Relaxed structures: Sn3GeSi2N8

In Sn3GeSi2N8, a fraction x of the Sn atoms was replaced by Zr. Every composition used one cell of 14 atoms with 3 of these sites, and the atoms and the lattice relaxed.

ZrSn2GeSi2N8 (Pm), relaxed in PBE (VASP):
{"group": "Pm", "cell": {"a": 8.322, "b": 3.212, "c": 8.464, "beta": 118.97}, "sites": [["Ge", "1b", 0.16, 0.5, 0.7615], ["N", "1a", 0.0186, 0, 0.6939], ["N", "1a", 0.3178, 0, 0.3345], ["N", "1a", 0.6747, 0, 0.0065], ["N", "1a", 0.6957, 0, 0.3535], ["N", "1b", 0.303, 0.5, 0.0083], ["N", "1b", 0.3259, 0.5, 0.6752], ["N", "1b", 0.7131, 0.5, 0.6526], ["N", "1b", 0.9379, 0.5, 0.2847], ["Si", "1a", 0.7766, 0, 0.5878], ["Si", "1a", 0.8251, 0, 0.2409], ["Sn", "1a", 0.4223, 0, 0.1623], ["Sn", "1b", 0.6055, 0.5, 0.837], ["Zr", "1b", 0.2239, 0.5, 0.4014]]}

Zr2SnGeSi2N8 (Pm), unstable to distortion according to a learned potential, relaxed in PBE (VASP):
{"group": "Pm", "cell": {"a": 8.243, "b": 3.207, "c": 8.337, "beta": 116.19}, "sites": [["Ge", "1b", 0.7557, 0.5, 0.1537], ["N", "1a", 0.0225, 0, 0.665], ["N", "1a", 0.2948, 0, 0.294], ["N", "1a", 0.3702, 0, 0.7018], ["N", "1a", 0.7091, 0, 0.0186], ["N", "1b", 0.2843, 0.5, 0.9407], ["N", "1b", 0.6589, 0.5, 0.3172], ["N", "1b", 0.6745, 0.5, 0.7185], ["N", "1b", 0.9889, 0.5, 0.3402], ["Si", "1a", 0.2522, 0, 0.8287], ["Si", "1a", 0.6044, 0, 0.7809], ["Sn", "1b", 0.3853, 0.5, 0.2156], ["Zr", "1a", 0.153, 0, 0.4409], ["Zr", "1b", 0.8463, 0.5, 0.5842]]}

Zr3GeSi2N8 (Pm), unstable to distortion according to a learned potential, relaxed in PBE (VASP):
{"group": "Pm", "cell": {"a": 8.302, "b": 3.215, "c": 8.31, "beta": 116.25}, "sites": [["Ge", "1b", 0.1522, 0.5, 0.7586], ["N", "1a", 0.0166, 0, 0.7063], ["N", "1a", 0.317, 0, 0.3201], ["N", "1a", 0.6607, 0, 0.017], ["N", "1a", 0.7028, 0, 0.3656], ["N", "1b", 0.3175, 0.5, 0.6642], ["N", "1b", 0.3269, 0.5, 0.9955], ["N", "1b", 0.7151, 0.5, 0.6671], ["N", "1b", 0.9404, 0.5, 0.2764], ["Si", "1a", 0.7785, 0, 0.5974], ["Si", "1a", 0.827, 0, 0.2453], ["Zr", "1a", 0.4378, 0, 0.1538], ["Zr", "1b", 0.2216, 0.5, 0.3904], ["Zr", "1b", 0.5859, 0.5, 0.8422]]}
